Relaxed structures: Ga2Al3P3As2

Biaxial strain was applied to Ga2Al3P3As2 in the (0001) plane. Positive strain is tensile. Indices refer to the conventional cell of the ordered crystal (R3m). The atoms and the rest of the lattice relaxed, so that the only stress is the imposed one.

Ga2Al3P3As2 (R3m), relaxed in r2SCAN:
{"group": "R3m", "cell": {"a": 3.925, "c": 48.065}, "sites": [["Al", "3a", 0, 0, 0.4006], ["Al", "3a", 0, 0, 0.5999], ["Al", "3a", 0, 0, 0.7993], ["As", "3a", 0, 0, 0.2489], ["As", "3a", 0, 0, 0.651], ["Ga", "3a", 0, 0, 0.0023], ["Ga", "3a", 0, 0, 0.1978], ["P", "3a", 0, 0, 0.0515], ["P", "3a", 0, 0, 0.4501], ["P", "3a", 0, 0, 0.8486]]}

Ga2Al3P3As2 (R3m), relaxed in PBEsol:
{"group": "R3m", "cell": {"a": 3.919, "c": 47.992}, "sites": [["Al", "3a", 0, 0, 0.2007], ["Al", "3a", 0, 0, 0.4001], ["Al", "3a", 0, 0, 0.5993], ["As", "3a", 0, 0, 0.349], ["As", "3a", 0, 0, 0.7513], ["Ga", "3a", 0, 0, 0.8023], ["Ga", "3a", 0, 0, 0.9976], ["P", "3a", 0, 0, 0.1514], ["P", "3a", 0, 0, 0.5499], ["P", "3a", 0, 0, 0.9484]]}

Ga2Al3P3As2 (R3m), relaxed in r2SCAN+rVV10:
{"group": "R3m", "cell": {"a": 3.916, "c": 47.95}, "sites": [["Al", "3a", 0, 0, 0.4006], ["Al", "3a", 0, 0, 0.5999], ["Al", "3a", 0, 0, 0.7993], ["As", "3a", 0, 0, 0.2489], ["As", "3a", 0, 0, 0.6509], ["Ga", "3a", 0, 0, 0.0023], ["Ga", "3a", 0, 0, 0.1979], ["P", "3a", 0, 0, 0.0515], ["P", "3a", 0, 0, 0.4501], ["P", "3a", 0, 0, 0.8487]]}

Ga2Al3P3As2 (R3m), -1% biaxial strain in the (0001) plane, relaxed in r2SCAN:
{"group": "R3m", "cell": {"a": 3.886, "c": 48.294}, "sites": [["Al", "3a", 0, 0, 0.2005], ["Al", "3a", 0, 0, 0.3999], ["Al", "3a", 0, 0, 0.5993], ["As", "3a", 0, 0, 0.3492], ["As", "3a", 0, 0, 0.7513], ["Ga", "3a", 0, 0, 0.802], ["Ga", "3a", 0, 0, 0.9976], ["P", "3a", 0, 0, 0.1515], ["P", "3a", 0, 0, 0.5501], ["P", "3a", 0, 0, 0.9487]]}

Ga2Al3P3As2 (R3m), -1% biaxial strain in the (0001) plane, relaxed in PBEsol:
{"group": "R3m", "cell": {"a": 3.88, "c": 48.244}, "sites": [["Al", "3a", 0, 0, 0.4008], ["Al", "3a", 0, 0, 0.6001], ["Al", "3a", 0, 0, 0.7995], ["As", "3a", 0, 0, 0.2485], ["As", "3a", 0, 0, 0.6509], ["Ga", "3a", 0, 0, 0.0025], ["Ga", "3a", 0, 0, 0.1978], ["P", "3a", 0, 0, 0.0514], ["P", "3a", 0, 0, 0.45], ["P", "3a", 0, 0, 0.8485]]}

Ga2Al3P3As2 (R3m), -1% biaxial strain in the (0001) plane, relaxed in r2SCAN+rVV10:
{"group": "R3m", "cell": {"a": 3.877, "c": 48.187}, "sites": [["Al", "3a", 0, 0, 0.4007], ["Al", "3a", 0, 0, 0.6001], ["Al", "3a", 0, 0, 0.7995], ["As", "3a", 0, 0, 0.2487], ["As", "3a", 0, 0, 0.6508], ["Ga", "3a", 0, 0, 0.0024], ["Ga", "3a", 0, 0, 0.198], ["P", "3a", 0, 0, 0.0513], ["P", "3a", 0, 0, 0.4499], ["P", "3a", 0, 0, 0.8486]]}

Ga2Al3P3As2 (R3m), -0.5% biaxial strain in the (0001) plane, relaxed in r2SCAN:
{"group": "R3m", "cell": {"a": 3.906, "c": 48.178}, "sites": [["Al", "3a", 0, 0, 0.4007], ["Al", "3a", 0, 0, 0.6], ["Al", "3a", 0, 0, 0.7994], ["As", "3a", 0, 0, 0.2488], ["As", "3a", 0, 0, 0.6509], ["Ga", "3a", 0, 0, 0.0024], ["Ga", "3a", 0, 0, 0.1979], ["P", "3a", 0, 0, 0.0514], ["P", "3a", 0, 0, 0.45], ["P", "3a", 0, 0, 0.8486]]}

Ga2Al3P3As2 (R3m), -0.5% biaxial strain in the (0001) plane, relaxed in PBEsol:
{"group": "R3m", "cell": {"a": 3.9, "c": 48.117}, "sites": [["Al", "3a", 0, 0, 0.4007], ["Al", "3a", 0, 0, 0.6], ["Al", "3a", 0, 0, 0.7994], ["As", "3a", 0, 0, 0.2486], ["As", "3a", 0, 0, 0.651], ["Ga", "3a", 0, 0, 0.0025], ["Ga", "3a", 0, 0, 0.1978], ["P", "3a", 0, 0, 0.0515], ["P", "3a", 0, 0, 0.45], ["P", "3a", 0, 0, 0.8486]]}

Ga2Al3P3As2 (R3m), -0.5% biaxial strain in the (0001) plane, relaxed in r2SCAN+rVV10:
{"group": "R3m", "cell": {"a": 3.896, "c": 48.067}, "sites": [["Al", "3a", 0, 0, 0.4007], ["Al", "3a", 0, 0, 0.6], ["Al", "3a", 0, 0, 0.7994], ["As", "3a", 0, 0, 0.2488], ["As", "3a", 0, 0, 0.6509], ["Ga", "3a", 0, 0, 0.0023], ["Ga", "3a", 0, 0, 0.1979], ["P", "3a", 0, 0, 0.0514], ["P", "3a", 0, 0, 0.45], ["P", "3a", 0, 0, 0.8486]]}

Ga2Al3P3As2 (R3m), +0.5% biaxial strain in the (0001) plane, relaxed in r2SCAN:
{"group": "R3m", "cell": {"a": 3.945, "c": 47.953}, "sites": [["Al", "3a", 0, 0, 0.4006], ["Al", "3a", 0, 0, 0.5998], ["Al", "3a", 0, 0, 0.7992], ["As", "3a", 0, 0, 0.249], ["As", "3a", 0, 0, 0.651], ["Ga", "3a", 0, 0, 0.0022], ["Ga", "3a", 0, 0, 0.1978], ["P", "3a", 0, 0, 0.0516], ["P", "3a", 0, 0, 0.4501], ["P", "3a", 0, 0, 0.8487]]}

Ga2Al3P3As2 (R3m), +0.5% biaxial strain in the (0001) plane, relaxed in PBEsol:
{"group": "R3m", "cell": {"a": 3.939, "c": 47.869}, "sites": [["Al", "3a", 0, 0, 0.4006], ["Al", "3a", 0, 0, 0.5999], ["Al", "3a", 0, 0, 0.7992], ["As", "3a", 0, 0, 0.2488], ["As", "3a", 0, 0, 0.6511], ["Ga", "3a", 0, 0, 0.0023], ["Ga", "3a", 0, 0, 0.1976], ["P", "3a", 0, 0, 0.0516], ["P", "3a", 0, 0, 0.4502], ["P", "3a", 0, 0, 0.8487]]}

Ga2Al3P3As2 (R3m), +0.5% biaxial strain in the (0001) plane, relaxed in r2SCAN+rVV10:
{"group": "R3m", "cell": {"a": 3.935, "c": 47.835}, "sites": [["Al", "3a", 0, 0, 0.2007], ["Al", "3a", 0, 0, 0.4002], ["Al", "3a", 0, 0, 0.5995], ["As", "3a", 0, 0, 0.349], ["As", "3a", 0, 0, 0.7511], ["Ga", "3a", 0, 0, 0.8022], ["Ga", "3a", 0, 0, 0.9978], ["P", "3a", 0, 0, 0.1513], ["P", "3a", 0, 0, 0.5498], ["P", "3a", 0, 0, 0.9485]]}

Ga2Al3P3As2 (R3m), +1% biaxial strain in the (0001) plane, relaxed in r2SCAN:
{"group": "R3m", "cell": {"a": 3.964, "c": 47.844}, "sites": [["Al", "3a", 0, 0, 0.4005], ["Al", "3a", 0, 0, 0.5998], ["Al", "3a", 0, 0, 0.7992], ["As", "3a", 0, 0, 0.2491], ["As", "3a", 0, 0, 0.6511], ["Ga", "3a", 0, 0, 0.0022], ["Ga", "3a", 0, 0, 0.1977], ["P", "3a", 0, 0, 0.0516], ["P", "3a", 0, 0, 0.4502], ["P", "3a", 0, 0, 0.8487]]}

Ga2Al3P3As2 (R3m), +1% biaxial strain in the (0001) plane, relaxed in PBEsol:
{"group": "R3m", "cell": {"a": 3.959, "c": 47.749}, "sites": [["Al", "3a", 0, 0, 0.2009], ["Al", "3a", 0, 0, 0.4002], ["Al", "3a", 0, 0, 0.5995], ["As", "3a", 0, 0, 0.3488], ["As", "3a", 0, 0, 0.7511], ["Ga", "3a", 0, 0, 0.8024], ["Ga", "3a", 0, 0, 0.9978], ["P", "3a", 0, 0, 0.1513], ["P", "3a", 0, 0, 0.5497], ["P", "3a", 0, 0, 0.9483]]}

Ga2Al3P3As2 (R3m), +1% biaxial strain in the (0001) plane, relaxed in r2SCAN+rVV10:
{"group": "R3m", "cell": {"a": 3.955, "c": 47.722}, "sites": [["Al", "3a", 0, 0, 0.4005], ["Al", "3a", 0, 0, 0.5998], ["Al", "3a", 0, 0, 0.7992], ["As", "3a", 0, 0, 0.249], ["As", "3a", 0, 0, 0.6511], ["Ga", "3a", 0, 0, 0.0021], ["Ga", "3a", 0, 0, 0.1977], ["P", "3a", 0, 0, 0.0516], ["P", "3a", 0, 0, 0.4502], ["P", "3a", 0, 0, 0.8488]]}

Ga2Al3P3As2 (R3m), +1% biaxial strain in the (0001) plane, other dimensions held, relaxed in r2SCAN:
{"group": "R3m", "cell": {"a": 3.964, "c": 48.065}, "sites": [["Al", "3a", 0, 0, 0.4006], ["Al", "3a", 0, 0, 0.5998], ["Al", "3a", 0, 0, 0.7992], ["As", "3a", 0, 0, 0.249], ["As", "3a", 0, 0, 0.651], ["Ga", "3a", 0, 0, 0.0022], ["Ga", "3a", 0, 0, 0.1978], ["P", "3a", 0, 0, 0.0516], ["P", "3a", 0, 0, 0.4502], ["P", "3a", 0, 0, 0.8487]]}

Ga2Al3P3As2 (R3m), +1% biaxial strain in the (0001) plane, other dimensions held, relaxed in PBEsol:
{"group": "R3m", "cell": {"a": 3.959, "c": 47.992}, "sites": [["Al", "3a", 0, 0, 0.2008], ["Al", "3a", 0, 0, 0.4002], ["Al", "3a", 0, 0, 0.5994], ["As", "3a", 0, 0, 0.3489], ["As", "3a", 0, 0, 0.7511], ["Ga", "3a", 0, 0, 0.8024], ["Ga", "3a", 0, 0, 0.9977], ["P", "3a", 0, 0, 0.1513], ["P", "3a", 0, 0, 0.5498], ["P", "3a", 0, 0, 0.9483]]}

Ga2Al3P3As2 (R3m), +1% biaxial strain in the (0001) plane, other dimensions held, relaxed in r2SCAN+rVV10:
{"group": "R3m", "cell": {"a": 3.955, "c": 47.95}, "sites": [["Al", "3a", 0, 0, 0.4005], ["Al", "3a", 0, 0, 0.5998], ["Al", "3a", 0, 0, 0.7992], ["As", "3a", 0, 0, 0.249], ["As", "3a", 0, 0, 0.651], ["Ga", "3a", 0, 0, 0.0022], ["Ga", "3a", 0, 0, 0.1978], ["P", "3a", 0, 0, 0.0516], ["P", "3a", 0, 0, 0.4502], ["P", "3a", 0, 0, 0.8487]]}
